Relaxed structures: KLi2P

In KLi2P, every P atom was replaced by As, Sb or Bi. Each began in the structure of KLi2P, and the atoms and the lattice relaxed within its symmetry.

KLi2P (R-3m), relaxed in HSE06 (VASP):
{"group": "R-3m", "cell": {"a": 4.288, "c": 16.543}, "sites": [["K", "3a", 0, 0, 0], ["Li", "6c", 0, 0, 0.1863], ["P", "3b", 0, 0, 0.5]]}

KLi2P (R-3m), relaxed in r2SCAN0 (VASP):
{"group": "R-3m", "cell": {"a": 4.284, "c": 16.392}, "sites": [["K", "3a", 0, 0, 0], ["Li", "6c", 0, 0, 0.1875], ["P", "3b", 0, 0, 0.5]]}

KLi2As (R-3m), relaxed in r2SCAN0 (VASP):
{"group": "R-3m", "cell": {"a": 4.398, "c": 16.639}, "sites": [["As", "3b", 0, 0, 0.5], ["K", "3a", 0, 0, 0], ["Li", "6c", 0, 0, 0.1883]]}

KLi2Sb (R-3m), relaxed in r2SCAN (VASP):
{"group": "R-3m", "cell": {"a": 4.75, "c": 17.108}, "sites": [["K", "3a", 0, 0, 0], ["Li", "6c", 0, 0, 0.1903], ["Sb", "3b", 0, 0, 0.5]]}

KLi2Sb (R-3m), relaxed in r2SCAN0 (VASP):
{"group": "R-3m", "cell": {"a": 4.735, "c": 17.112}, "sites": [["K", "3a", 0, 0, 0], ["Li", "6c", 0, 0, 0.1901], ["Sb", "3b", 0, 0, 0.5]]}

KLi2Bi (R-3m), relaxed in r2SCAN (VASP):
{"group": "R-3m", "cell": {"a": 4.839, "c": 17.379}, "sites": [["Bi", "3b", 0, 0, 0.5], ["K", "3a", 0, 0, 0], ["Li", "6c", 0, 0, 0.1902]]}

KLi2Bi (R-3m), relaxed in HSE06 (VASP):
{"group": "R-3m", "cell": {"a": 4.835, "c": 17.44}, "sites": [["Bi", "3b", 0, 0, 0.5], ["K", "3a", 0, 0, 0], ["Li", "6c", 0, 0, 0.1906]]}

KLi2Bi (R-3m), relaxed in r2SCAN0 (VASP):
{"group": "R-3m", "cell": {"a": 4.819, "c": 17.336}, "sites": [["Bi", "3b", 0, 0, 0.5], ["K", "3a", 0, 0, 0], ["Li", "6c", 0, 0, 0.1898]]}

KLi2As (R-3m), held on the lattice of KLi2P, relaxed in PBEsol (VASP):
{"group": "R-3m", "cell": {"a": 4.281, "c": 16.324}, "sites": [["As", "3b", 0, 0, 0.5], ["K", "3a", 0, 0, 0], ["Li", "6c", 0, 0, 0.1904]]}

KLi2As (R-3m), held on the lattice of KLi2P, relaxed in r2SCAN (VASP):
{"group": "R-3m", "cell": {"a": 4.292, "c": 16.468}, "sites": [["As", "3b", 0, 0, 0.5], ["K", "3a", 0, 0, 0], ["Li", "6c", 0, 0, 0.1886]]}

KLi2As (R-3m), held on the lattice of KLi2P, relaxed in HSE06 (VASP):
{"group": "R-3m", "cell": {"a": 4.288, "c": 16.545}, "sites": [["As", "3b", 0, 0, 0.5], ["K", "3a", 0, 0, 0], ["Li", "6c", 0, 0, 0.1886]]}

KLi2As (R-3m), held on the lattice of KLi2P, relaxed in r2SCAN0 (VASP):
{"group": "R-3m", "cell": {"a": 4.284, "c": 16.39}, "sites": [["As", "3b", 0, 0, 0.5], ["K", "3a", 0, 0, 0], ["Li", "6c", 0, 0, 0.1898]]}
